Relaxed structures: InAlN2

One point defect at a time was put into InAlN2: N vacancy (site 4 of 6); Al vacancy (site 1 of 3); In vacancy (site 3 of 3). The perfect cell has 36 atoms. Its lattice was held, and the atoms relaxed.

A neutral N vacancy (site 4 of 6) in InAlN2 (P3m1), 36-atom cell, spin-polarized, relaxed in PBE (VASP):
{"group": "P31m", "cell": {"a": 5.788, "c": 16.458}, "sites": [["Al", "1a", 0, 0, 0.3256], ["Al", "1a", 0, 0, 0.9924], ["Al", "2b", "1/3", "2/3", 0.3263], ["Al", "2b", "1/3", "2/3", 0.9928], ["Al", "3c", 0, 0.6657, 0.8447], ["In", "1a", 0, 0, 0.6794], ["In", "2b", "1/3", "2/3", 0.6764], ["In", "3c", 0, 0.6665, 0.1597], ["In", "3c", 0, 0.6945, 0.493], ["N", "1a", 0, 0, 0.2114], ["N", "1a", 0, 0, 0.8773], ["N", "2b", "1/3", "2/3", 0.2118], ["N", "2b", "1/3", "2/3", 0.5427], ["N", "2b", "1/3", "2/3", 0.8779], ["N", "3c", 0, 0.6632, 0.7304], ["N", "3c", 0, 0.6656, 0.3578], ["N", "3c", 0, 0.6667, 0.0252]]}

A neutral Al vacancy (site 1 of 3) in InAlN2 (P3m1), 36-atom cell, spin-polarized, relaxed in PBE (VASP):
{"group": "P31m", "cell": {"a": 5.788, "c": 16.458}, "sites": [["Al", "2b", "1/3", "2/3", 0.8419], ["Al", "3c", 0, 0.3308, 0.326], ["Al", "3c", 0, 0.3392, 0.994], ["In", "1a", 0, 0, 0.1562], ["In", "1a", 0, 0, 0.494], ["In", "2b", "1/3", "2/3", 0.1622], ["In", "2b", "1/3", "2/3", 0.4908], ["In", "3c", 0, 0.3419, 0.6757], ["N", "1a", 0, 0, 0.0213], ["N", "1a", 0, 0, 0.3605], ["N", "1a", 0, 0, 0.712], ["N", "2b", "1/3", "2/3", 0.0307], ["N", "2b", "1/3", "2/3", 0.3581], ["N", "2b", "1/3", "2/3", 0.7281], ["N", "3c", 0, 0.3288, 0.2128], ["N", "3c", 0, 0.3364, 0.5443], ["N", "3c", 0, 0.4113, 0.8835]]}

A neutral In vacancy (site 3 of 3) in InAlN2 (P3m1), 36-atom cell, spin-polarized, relaxed in PBE (VASP):
{"group": "P31m", "cell": {"a": 5.788, "c": 16.458}, "sites": [["Al", "1a", 0, 0, 0.8476], ["Al", "2b", "1/3", "2/3", 0.8442], ["Al", "3c", 0, 0.33, 0.3269], ["Al", "3c", 0, 0.3314, 0.9917], ["In", "1a", 0, 0, 0.494], ["In", "2b", "1/3", "2/3", 0.1561], ["In", "2b", "1/3", "2/3", 0.4941], ["In", "3c", 0, 0.3318, 0.6786], ["N", "1a", 0, 0, 0.0111], ["N", "1a", 0, 0, 0.3602], ["N", "1a", 0, 0, 0.7317], ["N", "2b", "1/3", "2/3", 0.0237], ["N", "2b", "1/3", "2/3", 0.3603], ["N", "2b", "1/3", "2/3", 0.7294], ["N", "3c", 0, 0.3332, 0.547], ["N", "3c", 0, 0.3372, 0.8758], ["N", "3c", 0, 0.3428, 0.2134]]}
